Magnetic moments of Mn4GaP8 (I41/a)

The starting structure is that of Cu4SiP8 (I41/a), with Cu replaced by Mn, and Si replaced by Ga.

VASP relaxed the atoms and the lattice in PBE, with PBE PAW potentials (P, Mn_pv, Ga_d), a 520 eV cutoff, Gaussian smearing of 0.1 eV and 6×6×6 k-points along the computed cell's own vectors. The spins are collinear and spin–orbit coupling is left out, so no moment has an orbital part. An atom's moment is the part within a sphere round it, so the atoms' moments needn't add up to the cell's. In a test, a search of spin orders like the one below ended with antiparallel spins for three in four known antiferromagnets, and with parallel ones for seven in eight ferromagnets.

Computing times, on virtual CPUs of a shared Intel Xeon server
Method | k-points | Work | Runs | Total CPU time
PBE (VASP) | 6×6×6 | 1 cell of 26 atoms, relaxed | 6 | 35 h
A total includes any relaxation, mostly from another method's geometry, and further runs for band edges, spin states, other properties or references, whose cells and meshes can differ.

A machine-learned potential finds that the relaxed structure, once disturbed, distorts and gains about 72 meV per atom or more. The PBE formation energy is against the pure elements, each relaxed by the same method, and has no fitted corrections. In a test on known compounds, such values lay typically 0.05 eV per atom from measured enthalpies, and over 0.18 in one case of ten. It doesn't show whether the crystal is stable against other compounds.

The crystal is tetragonal (I41/a). Its 26-atom cell in fractional coordinates:
a, b, c = 9.165, 9.165, 9.165 Å; α, β, γ = 94.17°, 94.17°, 148.7°
P 0.2199 0.5042 0.5587
P 0.2542 0.1955 0.7843
P 0.3388 0.7801 0.2843
P 0.8045 0.5888 0.0587
P 0.5301 0.7458 0.9413
P 0.4958 0.0545 0.7157
P 0.4112 0.4699 0.2157
P 0.9455 0.6612 0.4413
P 0.8182 0.2196 0.1218
P 0.4465 0.0682 0.0987
P 0.9696 0.3478 0.9013
P 0.0978 0.6965 0.8782
P 0.9318 0.0304 0.3782
P 0.3035 0.1818 0.4013
P 0.7804 0.9022 0.5987
P 0.6522 0.5535 0.6218
Mn 0.17 0.8595 0.2587
Mn 0.6613 0.42 0.8105
Mn 0.6095 0.8508 0.1895
Mn 0.6008 0.9113 0.7413
Mn 0.58 0.3905 0.2413
Mn 0.0887 0.83 0.6895
Mn 0.1405 0.3992 0.3105
Mn 0.1492 0.3387 0.7587
Ga 0 0 0
Ga 0.75 0.25 0.5

Spin moments in μB, in the same order of atoms:
PBE: −0.01 −0.01 −0.01 −0.01 −0.01 −0.01 −0.01 −0.01 −0.01 −0.01 −0.01 −0.01 −0.01 −0.01 −0.01 −0.01 0.17 0.17 0.17 0.17 0.17 0.17 0.17 0.17 0.00 0.00

Property | Method and value
Net spin moment of the 26-atom cell | PBE gives 1.19 μB
Formation energy | PBE gives −0.153 eV/atom
Volume | PBE gives 14.81 Å³ per atom

In PBE the state given has parallel spins, and no gap or one of under 0.1 eV. Its spins started with sizes of 4 μB on Mn. The crystal was first relaxed from a start with parallel spins, and two other patterns of signs were then tried at that geometry. The first state is the one given. The nearest other had antiparallel spins that don't cancel, with a net moment of 0.80 μB for this cell, and lay within 1 meV per atom of Mn of it, above or below. So small a difference leaves the true order open. The relaxation kept the symmetry of the atoms and their starting spins. Any distortions of under 0.02 Å were then averaged out.